Relaxed structures: Ag2InGaO4

In Ag2InGaO4, every Ga atom was replaced by Al or Sc. Each began in the structure of Ag2InGaO4, and the atoms and the lattice relaxed within its symmetry.

Ag2InScO4 (P-3m1), relaxed in r2SCAN (VASP):
{"group": "P-3m1", "cell": {"a": 3.251, "c": 12.53}, "sites": [["Ag", "2d", "1/3", "2/3", 0.2538], ["In", "1a", 0, 0, 0], ["O", "2d", "1/3", "2/3", 0.0876], ["O", "2d", "1/3", "2/3", 0.4191], ["Sc", "1b", 0, 0, 0.5]]}

Ag2InAlO4 (P-3m1), held on the lattice of Ag2InGaO4, relaxed in r2SCAN (VASP):
{"group": "P-3m1", "cell": {"a": 3.134, "c": 12.586}, "sites": [["Ag", "2d", "1/3", "2/3", 0.2602], ["Al", "1b", 0, 0, 0.5], ["In", "1a", 0, 0, 0], ["O", "2d", "1/3", "2/3", 0.0928], ["O", "2d", "1/3", "2/3", 0.4286]]}

Ag2InAlO4 (P-3m1), held on the lattice of Ag2InGaO4, relaxed in PBEsol (Quantum ESPRESSO):
{"group": "P-3m1", "cell": {"a": 3.125, "c": 12.514}, "sites": [["Ag", "2d", "1/3", "2/3", 0.26], ["Al", "1b", 0, 0, 0.5], ["In", "1a", 0, 0, 0], ["O", "2d", "1/3", "2/3", 0.093], ["O", "2d", "1/3", "2/3", 0.4279]]}
